Relaxed structures: Ti2Hf3Nb2C7

Biaxial strain was applied to Ti2Hf3Nb2C7 in the (001) plane. Positive strain is tensile. Indices refer to the conventional cell of the ordered crystal (Imm2). The atoms and the rest of the lattice relaxed, so that the only stress is the imposed one.

Ti2Hf3Nb2C7 (Imm2), relaxed in r2SCAN (VASP):
{"group": "Imm2", "cell": {"a": 3.194, "b": 4.519, "c": 22.314}, "sites": [["C", "2b", 0, 0.5, 0.0041], ["C", "2b", 0, 0.5, 0.1394], ["C", "2b", 0, 0.5, 0.2841], ["C", "2b", 0, 0.5, 0.4308], ["C", "2b", 0, 0.5, 0.5736], ["C", "2b", 0, 0.5, 0.7117], ["C", "2b", 0, 0.5, 0.8565], ["Hf", "2a", 0, 0, 0.4308], ["Hf", "2a", 0, 0, 0.7106], ["Hf", "2a", 0, 0, 0.8574], ["Nb", "2a", 0, 0, 0.0044], ["Nb", "2a", 0, 0, 0.283], ["Ti", "2a", 0, 0, 0.1411], ["Ti", "2a", 0, 0, 0.5725]]}

Ti2Hf3Nb2C7 (Imm2), -0.75% biaxial strain in the (001) plane, relaxed in PBEsol (VASP):
{"group": "Imm2", "cell": {"a": 3.143, "b": 4.448, "c": 22.21}, "sites": [["C", "2b", 0, 0.5, 0.0044], ["C", "2b", 0, 0.5, 0.139], ["C", "2b", 0, 0.5, 0.2841], ["C", "2b", 0, 0.5, 0.4316], ["C", "2b", 0, 0.5, 0.5734], ["C", "2b", 0, 0.5, 0.7118], ["C", "2b", 0, 0.5, 0.8559], ["Hf", "2a", 0, 0, 0.4309], ["Hf", "2a", 0, 0, 0.7106], ["Hf", "2a", 0, 0, 0.8573], ["Nb", "2a", 0, 0, 0.0043], ["Nb", "2a", 0, 0, 0.2832], ["Ti", "2a", 0, 0, 0.141], ["Ti", "2a", 0, 0, 0.5724]]}

Ti2Hf3Nb2C7 (Imm2), +0.75% biaxial strain in the (001) plane, relaxed in PBEsol (VASP):
{"group": "Imm2", "cell": {"a": 3.19, "b": 4.515, "c": 22.032}, "sites": [["C", "2b", 0, 0.5, 0.0043], ["C", "2b", 0, 0.5, 0.1391], ["C", "2b", 0, 0.5, 0.2841], ["C", "2b", 0, 0.5, 0.4315], ["C", "2b", 0, 0.5, 0.5733], ["C", "2b", 0, 0.5, 0.712], ["C", "2b", 0, 0.5, 0.8558], ["Hf", "2a", 0, 0, 0.4308], ["Hf", "2a", 0, 0, 0.7107], ["Hf", "2a", 0, 0, 0.8574], ["Nb", "2a", 0, 0, 0.0043], ["Nb", "2a", 0, 0, 0.283], ["Ti", "2a", 0, 0, 0.1412], ["Ti", "2a", 0, 0, 0.5723]]}

Ti2Hf3Nb2C7 (Imm2), +1.5% biaxial strain in the (001) plane, relaxed in PBEsol (VASP):
{"group": "Imm2", "cell": {"a": 3.214, "b": 4.549, "c": 21.951}, "sites": [["C", "2b", 0, 0.5, 0.0042], ["C", "2b", 0, 0.5, 0.1391], ["C", "2b", 0, 0.5, 0.2842], ["C", "2b", 0, 0.5, 0.4315], ["C", "2b", 0, 0.5, 0.5733], ["C", "2b", 0, 0.5, 0.712], ["C", "2b", 0, 0.5, 0.8558], ["Hf", "2a", 0, 0, 0.4308], ["Hf", "2a", 0, 0, 0.7107], ["Hf", "2a", 0, 0, 0.8575], ["Nb", "2a", 0, 0, 0.0043], ["Nb", "2a", 0, 0, 0.283], ["Ti", "2a", 0, 0, 0.1413], ["Ti", "2a", 0, 0, 0.5723]]}

Ti2Hf3Nb2C7 (Imm2), +1.5% biaxial strain in the (001) plane, relaxed in r2SCAN (VASP):
{"group": "Imm2", "cell": {"a": 3.242, "b": 4.587, "c": 22.151}, "sites": [["C", "2b", 0, 0.5, 0.004], ["C", "2b", 0, 0.5, 0.1395], ["C", "2b", 0, 0.5, 0.2842], ["C", "2b", 0, 0.5, 0.4308], ["C", "2b", 0, 0.5, 0.5735], ["C", "2b", 0, 0.5, 0.7119], ["C", "2b", 0, 0.5, 0.8565], ["Hf", "2a", 0, 0, 0.4307], ["Hf", "2a", 0, 0, 0.7107], ["Hf", "2a", 0, 0, 0.8575], ["Nb", "2a", 0, 0, 0.0044], ["Nb", "2a", 0, 0, 0.2829], ["Ti", "2a", 0, 0, 0.1413], ["Ti", "2a", 0, 0, 0.5724]]}

Ti2Hf3Nb2C7 (Imm2), +1.5% biaxial strain in the (001) plane, other dimensions held, relaxed in PBEsol (VASP):
{"group": "Imm2", "cell": {"a": 3.214, "b": 4.549, "c": 22.118}, "sites": [["C", "2b", 0, 0.5, 0.0042], ["C", "2b", 0, 0.5, 0.1392], ["C", "2b", 0, 0.5, 0.2842], ["C", "2b", 0, 0.5, 0.4315], ["C", "2b", 0, 0.5, 0.5732], ["C", "2b", 0, 0.5, 0.7121], ["C", "2b", 0, 0.5, 0.8558], ["Hf", "2a", 0, 0, 0.4308], ["Hf", "2a", 0, 0, 0.7107], ["Hf", "2a", 0, 0, 0.8574], ["Nb", "2a", 0, 0, 0.0043], ["Nb", "2a", 0, 0, 0.283], ["Ti", "2a", 0, 0, 0.1412], ["Ti", "2a", 0, 0, 0.5723]]}
